Relaxed structures: TaV2N

In TaV2N, every V atom was replaced by Cr, Nb or Mo. Each began in the structure of TaV2N, and the atoms and the lattice relaxed within its symmetry.

TaV2N (C2/m), relaxed in vdW-DF3-opt1 (Quantum ESPRESSO):
{"group": "C2/m", "cell": {"a": 7.937, "b": 4.373, "c": 2.828, "beta": 96.54}, "sites": [["N", "2b", 0, 0.5, 0], ["Ta", "2a", 0, 0, 0], ["V", "4i", 0.1746, 0.5, 0.5695]]}

TaV2N (C2/m), relaxed in r2SCAN+rVV10 (our DFT code):
{"group": "C2/m", "cell": {"a": 7.943, "b": 4.385, "c": 2.829, "beta": 96.31}, "sites": [["N", "2b", 0, 0.5, 0], ["Ta", "2a", 0, 0, 0], ["V", "4i", 0.1743, 0.5, 0.5673]]}

TaV2N (C2/m), relaxed in HSE06 (our DFT code):
{"group": "C2/m", "cell": {"a": 7.909, "b": 4.381, "c": 2.824, "beta": 96.26}, "sites": [["N", "2b", 0, 0.5, 0], ["Ta", "2a", 0, 0, 0], ["V", "4i", 0.1735, 0.5, 0.5662]]}

TaV2N (C2/m), relaxed in rev-vdW-DF2 (CP2K):
{"group": "C2/m", "cell": {"a": 8.004, "b": 4.37, "c": 2.846, "beta": 96.43}, "sites": [["N", "2b", 0, 0.5, 0], ["Ta", "2a", 0, 0, 0], ["V", "4i", 0.1748, 0.5, 0.569]]}

TaCr2N (Cmmm), relaxed in PBEsol (our DFT code):
{"group": "Cmmm", "cell": {"a": 4.277, "b": 7.482, "c": 2.852}, "sites": [["Cr", "4j", 0, 0.3286, 0.5], ["N", "2b", 0, 0.5, 0], ["Ta", "2a", 0, 0, 0]]}

TaCr2N (Cmmm), relaxed in r2SCAN+rVV10 (our DFT code):
{"group": "Cmmm", "cell": {"a": 4.282, "b": 7.514, "c": 2.857}, "sites": [["Cr", "4j", 0, 0.3275, 0.5], ["N", "2b", 0, 0.5, 0], ["Ta", "2a", 0, 0, 0]]}

TaCr2N (started in Cmmm), relaxed in HSE06 (our DFT code):
{"group": "C2/m", "cell": {"a": 7.501, "b": 4.242, "c": 2.853, "beta": 90.01}, "sites": [["Cr", "4i", 0.1728, 0.5, 0.5001], ["N", "2b", 0, 0.5, 0], ["Ta", "2a", 0, 0, 0]]}

TaNb2N (C2/m), relaxed in PBEsol (our DFT code):
{"group": "C2/m", "cell": {"a": 8.751, "b": 4.498, "c": 3.001, "beta": 99.45}, "sites": [["N", "2b", 0, 0.5, 0], ["Nb", "4i", 0.1714, 0.5, 0.598], ["Ta", "2a", 0, 0, 0]]}

TaNb2N (C2/m), relaxed in r2SCAN+rVV10 (our DFT code):
{"group": "C2/m", "cell": {"a": 8.773, "b": 4.534, "c": 3.008, "beta": 99.13}, "sites": [["N", "2b", 0, 0.5, 0], ["Nb", "4i", 0.1719, 0.5, 0.5953], ["Ta", "2a", 0, 0, 0]]}

TaNb2N (C2/m), relaxed in HSE06 (our DFT code):
{"group": "C2/m", "cell": {"a": 8.749, "b": 4.541, "c": 2.999, "beta": 99.02}, "sites": [["N", "2b", 0, 0.5, 0], ["Nb", "4i", 0.1707, 0.5, 0.5924], ["Ta", "2a", 0, 0, 0]]}

TaMo2N (C2/m), relaxed in PBEsol (our DFT code):
{"group": "C2/m", "cell": {"a": 8.837, "b": 4.333, "c": 2.815, "beta": 99.94}, "sites": [["Mo", "4i", 0.1806, 0.5, 0.6115], ["N", "2b", 0, 0.5, 0], ["Ta", "2a", 0, 0, 0]]}

TaMo2N (C2/m), relaxed in vdW-DF3-opt1 (Quantum ESPRESSO):
{"group": "C2/m", "cell": {"a": 8.869, "b": 4.345, "c": 2.819, "beta": 99.87}, "sites": [["Mo", "4i", 0.1814, 0.5, 0.6117], ["N", "2b", 0, 0.5, 0], ["Ta", "2a", 0, 0, 0]]}

TaMo2N (C2/m), relaxed in r2SCAN+rVV10 (our DFT code):
{"group": "C2/m", "cell": {"a": 8.882, "b": 4.347, "c": 2.819, "beta": 99.41}, "sites": [["Mo", "4i", 0.1819, 0.5, 0.6094], ["N", "2b", 0, 0.5, 0], ["Ta", "2a", 0, 0, 0]]}

TaMo2N (C2/m), relaxed in HSE06 (our DFT code):
{"group": "C2/m", "cell": {"a": 8.892, "b": 4.34, "c": 2.798, "beta": 99.33}, "sites": [["Mo", "4i", 0.1812, 0.5, 0.6055], ["N", "2b", 0, 0.5, 0], ["Ta", "2a", 0, 0, 0]]}

TaMo2N (C2/m), relaxed in rev-vdW-DF2 (CP2K):
{"group": "C2/m", "cell": {"a": 8.966, "b": 4.346, "c": 2.834, "beta": 99.79}, "sites": [["Mo", "4i", 0.1821, 0.5, 0.6124], ["N", "2b", 0, 0.5, 0], ["Ta", "2a", 0, 0, 0]]}

TaMo2N (C2/m), held on the lattice of TaV2N, relaxed in r2SCAN (our DFT code):
{"group": "C2/m", "cell": {"a": 7.962, "b": 4.395, "c": 2.836, "beta": 96.33}, "sites": [["Mo", "4i", 0.1836, 0.5, 0.5905], ["N", "2b", 0, 0.5, 0], ["Ta", "2a", 0, 0, 0]]}

TaMo2N (C2/m), held on the lattice of TaV2N, relaxed in PBEsol (our DFT code):
{"group": "C2/m", "cell": {"a": 7.93, "b": 4.361, "c": 2.822, "beta": 96.61}, "sites": [["Mo", "4i", 0.1824, 0.5, 0.5901], ["N", "2b", 0, 0.5, 0], ["Ta", "2a", 0, 0, 0]]}

TaMo2N (C2/m), held on the lattice of TaV2N, relaxed in r2SCAN+rVV10 (our DFT code):
{"group": "C2/m", "cell": {"a": 7.943, "b": 4.385, "c": 2.829, "beta": 96.31}, "sites": [["Mo", "4i", 0.1838, 0.5, 0.5905], ["N", "2b", 0, 0.5, 0], ["Ta", "2a", 0, 0, 0]]}

TaMo2N (C2/m), held on the lattice of TaV2N, relaxed in HSE06 (our DFT code):
{"group": "C2/m", "cell": {"a": 7.909, "b": 4.381, "c": 2.825, "beta": 96.26}, "sites": [["Mo", "4i", 0.1829, 0.5, 0.5881], ["N", "2b", 0, 0.5, 0], ["Ta", "2a", 0, 0, 0]]}
